Trigonal W4Te3 from first principles

W4Te3 was derived from Sb4Te3 (R-3m) by replacing Sb by W.

Method
r2SCAN+D3(BJ): meta-GGA DFT (VASP), gave the structure
rev-vdW-DF2: plane-wave DFT (VASP), relaxed for itself

Computing times, on virtual CPUs of a shared AMD EPYC server
Method | k-points | One run
r2SCAN+D3(BJ) (VASP) | 7×7×7 | 3.4 min on 16 CPUs
rev-vdW-DF2 (VASP) | 7×7×7 | 3.7 min on 12 CPUs
SCAN+rVV10 (VASP) | 7×7×7 | 11 min on 8 CPUs
HSE06+D3(BJ) (VASP) | 4×4×4 | 2.3 h on 16 CPUs
One run is the wall time to compute the 14-atom cell from scratch, at fixed geometry with those k-points, plus any analysis of its bands, orbitals and charges, which differs between methods.

The cell's proportions changed by 49% as it relaxed. The density of states is a broadened average over interpolated bands, and can be 20% or more from the value at the Fermi level itself.

Properties
Formation energy (eV/atom): r2SCAN+D3(BJ) gives 0.680, rev-vdW-DF2 gives 0.631
Volume per atom (Å³): r2SCAN+D3(BJ) gives 19.75, rev-vdW-DF2 gives 20.07
Density of states within 0.4 eV of E_F (states/eV per atom): r2SCAN+D3(BJ) gives 0.69, rev-vdW-DF2 gives 0.75

It has no band gap in r2SCAN+D3(BJ), and the states at the Fermi level are mainly W d.

Stability
In r2SCAN+D3(BJ) it is unstable against its elements.

Structure
The crystal is trigonal, R-3m (No. 166, hexagonal axes), with a = 3.230 Å, c = 91.813 Å. Its sites are W 6c (0, 0, 0.0310), 6c (0, 0, 0.2549), 6c (0, 0, 0.3219), 6c (0, 0, 0.4582); Te 6c (0, 0, 0.1010), 6c (0, 0, 0.1875), 6c (0, 0, 0.3894).